Relaxed structures: TiPd3

Biaxial strain was applied to TiPd3 in the (001) plane. Positive strain is tensile. The atoms and the rest of the lattice relaxed, so that the only stress is the imposed one.

TiPd3 (Pm-3m), relaxed in r2SCAN-L (VASP):
{"group": "Pm-3m", "cell": {"a": 3.917}, "sites": [["Pd", "3c", 0, 0.5, 0.5], ["Ti", "1a", 0, 0, 0]]}

TiPd3 (Pm-3m), relaxed in revTPSS (VASP):
{"group": "Pm-3m", "cell": {"a": 3.872}, "sites": [["Pd", "3c", 0, 0.5, 0.5], ["Ti", "1a", 0, 0, 0]]}

TiPd3 (Pm-3m), relaxed in WC (SIESTA):
{"group": "Pm-3m", "cell": {"a": 3.87}, "sites": [["Pd", "3c", 0, 0.5, 0.5], ["Ti", "1a", 0, 0, 0]]}

TiPd3 (Pm-3m), -2% biaxial strain in the (001) plane, relaxed in r2SCAN (our DFT code):
{"group": "P4/mmm", "cell": {"a": 3.815, "c": 3.976}, "sites": [["Pd", "1c", 0.5, 0.5, 0], ["Pd", "2e", 0, 0.5, 0.5], ["Ti", "1a", 0, 0, 0]]}

TiPd3 (Pm-3m), -2% biaxial strain in the (001) plane, relaxed in PBEsol (our DFT code):
{"group": "P4/mmm", "cell": {"a": 3.79, "c": 3.947}, "sites": [["Pd", "1c", 0.5, 0.5, 0], ["Pd", "2e", 0, 0.5, 0.5], ["Ti", "1a", 0, 0, 0]]}

TiPd3 (Pm-3m), -2% biaxial strain in the (001) plane, relaxed in rVV10 (Quantum ESPRESSO):
{"group": "P4/mmm", "cell": {"a": 3.871, "c": 4.034}, "sites": [["Pd", "1c", 0.5, 0.5, 0], ["Pd", "2e", 0, 0.5, 0.5], ["Ti", "1a", 0, 0, 0]]}

TiPd3 (Pm-3m), -2% biaxial strain in the (001) plane, relaxed in r2SCAN-L (VASP):
{"group": "P4/mmm", "cell": {"a": 3.839, "c": 4.001}, "sites": [["Pd", "1c", 0.5, 0.5, 0], ["Pd", "2e", 0, 0.5, 0.5], ["Ti", "1a", 0, 0, 0]]}

TiPd3 (Pm-3m), -2% biaxial strain in the (001) plane, relaxed in revTPSS (VASP):
{"group": "P4/mmm", "cell": {"a": 3.795, "c": 3.953}, "sites": [["Pd", "1c", 0.5, 0.5, 0], ["Pd", "2e", 0, 0.5, 0.5], ["Ti", "1a", 0, 0, 0]]}

TiPd3 (Pm-3m), -2% biaxial strain in the (001) plane, relaxed in HSE06 (our DFT code):
{"group": "P4/mmm", "cell": {"a": 3.808, "c": 3.965}, "sites": [["Pd", "1c", 0.5, 0.5, 0], ["Pd", "2e", 0, 0.5, 0.5], ["Ti", "1a", 0, 0, 0]]}

TiPd3 (Pm-3m), -2% biaxial strain in the (001) plane, relaxed in WC (SIESTA):
{"group": "P4/mmm", "cell": {"a": 3.793, "c": 3.954}, "sites": [["Pd", "1c", 0.5, 0.5, 0], ["Pd", "2e", 0, 0.5, 0.5], ["Ti", "1a", 0, 0, 0]]}

TiPd3 (Pm-3m), -1% biaxial strain in the (001) plane, relaxed in r2SCAN (our DFT code):
{"group": "P4/mmm", "cell": {"a": 3.854, "c": 3.935}, "sites": [["Pd", "1c", 0.5, 0.5, 0], ["Pd", "2e", 0, 0.5, 0.5], ["Ti", "1a", 0, 0, 0]]}

TiPd3 (Pm-3m), -1% biaxial strain in the (001) plane, relaxed in PBEsol (our DFT code):
{"group": "P4/mmm", "cell": {"a": 3.829, "c": 3.908}, "sites": [["Pd", "1c", 0.5, 0.5, 0], ["Pd", "2e", 0, 0.5, 0.5], ["Ti", "1a", 0, 0, 0]]}

TiPd3 (Pm-3m), -1% biaxial strain in the (001) plane, relaxed in rVV10 (Quantum ESPRESSO):
{"group": "P4/mmm", "cell": {"a": 3.911, "c": 3.993}, "sites": [["Pd", "1c", 0.5, 0.5, 0], ["Pd", "2e", 0, 0.5, 0.5], ["Ti", "1a", 0, 0, 0]]}

TiPd3 (Pm-3m), -1% biaxial strain in the (001) plane, relaxed in r2SCAN-L (VASP):
{"group": "P4/mmm", "cell": {"a": 3.878, "c": 3.96}, "sites": [["Pd", "1c", 0.5, 0.5, 0], ["Pd", "2e", 0, 0.5, 0.5], ["Ti", "1a", 0, 0, 0]]}

TiPd3 (Pm-3m), -1% biaxial strain in the (001) plane, relaxed in revTPSS (VASP):
{"group": "P4/mmm", "cell": {"a": 3.834, "c": 3.913}, "sites": [["Pd", "1c", 0.5, 0.5, 0], ["Pd", "2e", 0, 0.5, 0.5], ["Ti", "1a", 0, 0, 0]]}

TiPd3 (Pm-3m), -1% biaxial strain in the (001) plane, relaxed in HSE06 (our DFT code):
{"group": "P4/mmm", "cell": {"a": 3.847, "c": 3.926}, "sites": [["Pd", "1c", 0.5, 0.5, 0], ["Pd", "2e", 0, 0.5, 0.5], ["Ti", "1a", 0, 0, 0]]}

TiPd3 (Pm-3m), -1% biaxial strain in the (001) plane, relaxed in WC (SIESTA):
{"group": "P4/mmm", "cell": {"a": 3.832, "c": 3.913}, "sites": [["Pd", "1c", 0.5, 0.5, 0], ["Pd", "2e", 0, 0.5, 0.5], ["Ti", "1a", 0, 0, 0]]}

TiPd3 (Pm-3m), +1% biaxial strain in the (001) plane, relaxed in r2SCAN (our DFT code):
{"group": "P4/mmm", "cell": {"a": 3.932, "c": 3.85}, "sites": [["Pd", "1c", 0.5, 0.5, 0], ["Pd", "2e", 0, 0.5, 0.5], ["Ti", "1a", 0, 0, 0]]}

TiPd3 (Pm-3m), +1% biaxial strain in the (001) plane, relaxed in PBEsol (our DFT code):
{"group": "P4/mmm", "cell": {"a": 3.906, "c": 3.825}, "sites": [["Pd", "1c", 0.5, 0.5, 0], ["Pd", "2e", 0, 0.5, 0.5], ["Ti", "1a", 0, 0, 0]]}

TiPd3 (Pm-3m), +1% biaxial strain in the (001) plane, relaxed in rVV10 (Quantum ESPRESSO):
{"group": "P4/mmm", "cell": {"a": 3.99, "c": 3.907}, "sites": [["Pd", "1c", 0.5, 0.5, 0], ["Pd", "2e", 0, 0.5, 0.5], ["Ti", "1a", 0, 0, 0]]}

TiPd3 (Pm-3m), +1% biaxial strain in the (001) plane, relaxed in r2SCAN-L (VASP):
{"group": "P4/mmm", "cell": {"a": 3.957, "c": 3.875}, "sites": [["Pd", "1c", 0.5, 0.5, 0], ["Pd", "2e", 0, 0.5, 0.5], ["Ti", "1a", 0, 0, 0]]}

TiPd3 (Pm-3m), +1% biaxial strain in the (001) plane, relaxed in revTPSS (VASP):
{"group": "P4/mmm", "cell": {"a": 3.911, "c": 3.83}, "sites": [["Pd", "1c", 0.5, 0.5, 0], ["Pd", "2e", 0, 0.5, 0.5], ["Ti", "1a", 0, 0, 0]]}

TiPd3 (Pm-3m), +1% biaxial strain in the (001) plane, relaxed in HSE06 (our DFT code):
{"group": "P4/mmm", "cell": {"a": 3.925, "c": 3.845}, "sites": [["Pd", "1c", 0.5, 0.5, 0], ["Pd", "2e", 0, 0.5, 0.5], ["Ti", "1a", 0, 0, 0]]}

TiPd3 (Pm-3m), +1% biaxial strain in the (001) plane, relaxed in WC (SIESTA):
{"group": "P4/mmm", "cell": {"a": 3.909, "c": 3.828}, "sites": [["Pd", "1c", 0.5, 0.5, 0], ["Pd", "2e", 0, 0.5, 0.5], ["Ti", "1a", 0, 0, 0]]}

TiPd3 (Pm-3m), +2% biaxial strain in the (001) plane, relaxed in r2SCAN (our DFT code):
{"group": "P4/mmm", "cell": {"a": 3.971, "c": 3.807}, "sites": [["Pd", "1c", 0.5, 0.5, 0], ["Pd", "2e", 0, 0.5, 0.5], ["Ti", "1a", 0, 0, 0]]}

TiPd3 (Pm-3m), +2% biaxial strain in the (001) plane, relaxed in PBEsol (our DFT code):
{"group": "P4/mmm", "cell": {"a": 3.945, "c": 3.784}, "sites": [["Pd", "1c", 0.5, 0.5, 0], ["Pd", "2e", 0, 0.5, 0.5], ["Ti", "1a", 0, 0, 0]]}

TiPd3 (Pm-3m), +2% biaxial strain in the (001) plane, relaxed in rVV10 (Quantum ESPRESSO):
{"group": "P4/mmm", "cell": {"a": 4.029, "c": 3.863}, "sites": [["Pd", "1c", 0.5, 0.5, 0], ["Pd", "2e", 0, 0.5, 0.5], ["Ti", "1a", 0, 0, 0]]}

TiPd3 (Pm-3m), +2% biaxial strain in the (001) plane, relaxed in r2SCAN-L (VASP):
{"group": "P4/mmm", "cell": {"a": 3.996, "c": 3.831}, "sites": [["Pd", "1c", 0.5, 0.5, 0], ["Pd", "2e", 0, 0.5, 0.5], ["Ti", "1a", 0, 0, 0]]}

TiPd3 (Pm-3m), +2% biaxial strain in the (001) plane, relaxed in revTPSS (VASP):
{"group": "P4/mmm", "cell": {"a": 3.95, "c": 3.787}, "sites": [["Pd", "1c", 0.5, 0.5, 0], ["Pd", "2e", 0, 0.5, 0.5], ["Ti", "1a", 0, 0, 0]]}

TiPd3 (Pm-3m), +2% biaxial strain in the (001) plane, relaxed in HSEsol (our DFT code):
{"group": "P4/mmm", "cell": {"a": 3.927, "c": 3.768}, "sites": [["Pd", "1c", 0.5, 0.5, 0], ["Pd", "2e", 0, 0.5, 0.5], ["Ti", "1a", 0, 0, 0]]}

TiPd3 (Pm-3m), +2% biaxial strain in the (001) plane, relaxed in HSE06 (our DFT code):
{"group": "P4/mmm", "cell": {"a": 3.963, "c": 3.803}, "sites": [["Pd", "1c", 0.5, 0.5, 0], ["Pd", "2e", 0, 0.5, 0.5], ["Ti", "1a", 0, 0, 0]]}

TiPd3 (Pm-3m), +2% biaxial strain in the (001) plane, relaxed in WC (SIESTA):
{"group": "P4/mmm", "cell": {"a": 3.948, "c": 3.785}, "sites": [["Pd", "1c", 0.5, 0.5, 0], ["Pd", "2e", 0, 0.5, 0.5], ["Ti", "1a", 0, 0, 0]]}

TiPd3 (Pm-3m), +2% biaxial strain in the (001) plane, other dimensions held, relaxed in r2SCAN (our DFT code):
{"group": "P4/mmm", "cell": {"a": 3.971, "c": 3.893}, "sites": [["Pd", "1c", 0.5, 0.5, 0], ["Pd", "2e", 0, 0.5, 0.5], ["Ti", "1a", 0, 0, 0]]}

TiPd3 (Pm-3m), +2% biaxial strain in the (001) plane, other dimensions held, relaxed in PBEsol (our DFT code):
{"group": "P4/mmm", "cell": {"a": 3.945, "c": 3.867}, "sites": [["Pd", "1c", 0.5, 0.5, 0], ["Pd", "2e", 0, 0.5, 0.5], ["Ti", "1a", 0, 0, 0]]}

TiPd3 (Pm-3m), +2% biaxial strain in the (001) plane, other dimensions held, relaxed in rVV10 (Quantum ESPRESSO):
{"group": "P4/mmm", "cell": {"a": 4.029, "c": 3.95}, "sites": [["Pd", "1c", 0.5, 0.5, 0], ["Pd", "2e", 0, 0.5, 0.5], ["Ti", "1a", 0, 0, 0]]}

TiPd3 (Pm-3m), +2% biaxial strain in the (001) plane, other dimensions held, relaxed in r2SCAN-L (VASP):
{"group": "P4/mmm", "cell": {"a": 3.996, "c": 3.917}, "sites": [["Pd", "1c", 0.5, 0.5, 0], ["Pd", "2e", 0, 0.5, 0.5], ["Ti", "1a", 0, 0, 0]]}

TiPd3 (Pm-3m), +2% biaxial strain in the (001) plane, other dimensions held, relaxed in revTPSS (VASP):
{"group": "P4/mmm", "cell": {"a": 3.95, "c": 3.872}, "sites": [["Pd", "1c", 0.5, 0.5, 0], ["Pd", "2e", 0, 0.5, 0.5], ["Ti", "1a", 0, 0, 0]]}

TiPd3 (Pm-3m), +2% biaxial strain in the (001) plane, other dimensions held, relaxed in HSE06 (our DFT code):
{"group": "P4/mmm", "cell": {"a": 3.963, "c": 3.886}, "sites": [["Pd", "1c", 0.5, 0.5, 0], ["Pd", "2e", 0, 0.5, 0.5], ["Ti", "1a", 0, 0, 0]]}

TiPd3 (Pm-3m), +2% biaxial strain in the (001) plane, other dimensions held, relaxed in WC (SIESTA):
{"group": "P4/mmm", "cell": {"a": 3.948, "c": 3.871}, "sites": [["Pd", "1c", 0.5, 0.5, 0], ["Pd", "2e", 0, 0.5, 0.5], ["Ti", "1a", 0, 0, 0]]}
